Crystal record: Lu5CSe4 (I4/m)

This crystal was derived from La5CSe4 (I4) by replacing La by Lu.

The geometry is from r2SCAN (our DFT code, 500 eV cutoff) under symmetry constraints. Values from PBEsol (our DFT code) and the machine-learned potential SevenNet-0 follow a separate relaxation.

Computing times, on virtual CPUs of a shared AMD EPYC server
Method | k-points | One run
r2SCAN (our DFT code) | 6×6×6 | 68 s on 1 CPU
PBEsol (our DFT code) | 6×6×6 | 62 s on 1 CPU
r2SCAN+SOC (our DFT code) | 6×6×6 | 2.1 min on 4 CPUs
mBEEF (VASP) | 6×6×6 | not given
HSE06 (our DFT code) | 6×6×6 | 70 s on 12 CPUs
SevenNet-0 | n/a | under 1 s on 1 CPU
One run is the wall time to compute the 10-atom cell from scratch, at fixed geometry with those k-points, plus any analysis of its bands, orbitals and charges, which differs between methods.

The formation energy's elemental references include diamond-cubic C. The density of states is a broadened average over interpolated bands, and can be 20% or more from the value at the Fermi level itself.

The crystal is tetragonal (I4/m). Its primitive cell in POSCAR format:
Lu5CSe4
1.0
-4.3612 4.3612 2.7389
4.3612 -4.3612 2.7389
4.3612 4.3612 -2.7389
C Se Lu
1 4 5
Direct
0.5275 0.5275 0
0.1194 0.3336 0.3979
0.7215 0.1194 0.7858
0.9356 0.7215 0.6021
0.3336 0.9356 0.2142
0.0275 0.0275 0
0.6178 0.785 0.3477
0.2701 0.6178 0.8328
0.4373 0.2701 0.6523
0.785 0.4373 0.1672

At 0 K, PBEsol finds no imaginary vibration at the zone centre, though SevenNet-0 finds it unstable, with imaginary vibration at the zone centre (down to 95i cm⁻¹).

Formation energy (eV/atom): r2SCAN gives −1.658, PBEsol gives −1.478, SevenNet-0 gives −1.528
Volume per atom (Å³): r2SCAN gives 20.84, PBEsol gives 20.16, SevenNet-0 gives 21.27
Bulk modulus (GPa): r2SCAN gives 89, PBEsol gives 92, SevenNet-0 gives 72
Density of states at E_F (states/eV per atom): r2SCAN gives 0.41, PBEsol gives 0.41
Shear modulus (GPa): r2SCAN gives 52, PBEsol gives 52, SevenNet-0 gives 36
Debye temperature from elasticity (K): r2SCAN gives 281, PBEsol gives 279, SevenNet-0 gives 235

It has no band gap in r2SCAN, and the states at the Fermi level are mainly Lu d. It has none in HSE06 either.